BaSrMg4In2Ga2 (Amm2)

This crystal was modelled from BaMg2InGa (I4mm) by replacing 50% of the Ba by Sr in an ordered pattern.

Structure relaxed by r2SCAN in our DFT code. Relaxed separately: the hybrid HSE06 (our DFT code) and PBEsol (our DFT code).

Computing times, on virtual CPUs of a shared AMD EPYC server
Method | k-points | One run
r2SCAN (our DFT code) | 5×5×5 | 1.9 min on 1 CPU
PBEsol (our DFT code) | 5×5×5 | 69 s on 1 CPU
MS0 (VASP) | 5×5×5 | not given
r2SCAN+SOC (our DFT code) | 5×5×5 | 1.9 min on 2 CPUs
HISS (our DFT code) | 5×5×5 | 73 s on 6 CPUs
HSE06 (our DFT code) | 5×5×5 | 72 s on 6 CPUs
One run is the wall time to compute the 10-atom cell from scratch, at fixed geometry with those k-points, plus any analysis of its bands, orbitals and charges, which differs between methods.

HSE06 tends to make a metal's bands too wide and its moments too large, so a GGA is often nearer to measurement. The density of states is a broadened average over interpolated bands, and can be 20% or more from the value at the Fermi level itself.

Property | Method and value
Formation energy (eV/atom) | r2SCAN gives −0.388, HSE06 gives −0.347, PBEsol gives −0.334
Volume per atom (Å³) | r2SCAN gives 26.94, HSE06 gives 27.22, PBEsol gives 26.23
Bulk modulus (GPa) | HSE06 gives 38, PBEsol gives 40
Density of states within 0.4 eV of E_F (states/eV per atom) | r2SCAN gives 0.49, HSE06 gives 0.44, PBEsol gives 0.52
Shear modulus (GPa) | HSE06 gives 27, PBEsol gives 26
Debye temperature from elasticity (K) | HSE06 gives 276, PBEsol gives 272

It has no band gap in r2SCAN, and the states at the Fermi level are mainly In p and Ga p. It has none in HISS or HSE06 either.

At 0 K, r2SCAN finds no imaginary vibration at the zone centre. Its r2SCAN energy of mixing from BaMg2InGa and SrMg2InGa in the I4mm structure is +3 meV/atom.

The crystal is orthorhombic (Amm2). Its primitive cell in extended XYZ format, in Å:
10
Lattice="4.705 4.705 0 -4.7204 4.7204 0 -2.3525 -2.3525 6.0655" pbc="T T T"
Mg 0.007 2.342 2.898
Mg -0.022 7.083 2.898
Mg 2.363 4.698 2.898
Mg -2.378 4.727 2.898
Ga 2.353 2.353 1.359
Ga -2.36 2.36 1.362
In -0.008 4.713 4.711
In 0 0 4.722
Sr 0 0 0.008
Ba -0.008 4.713 0.014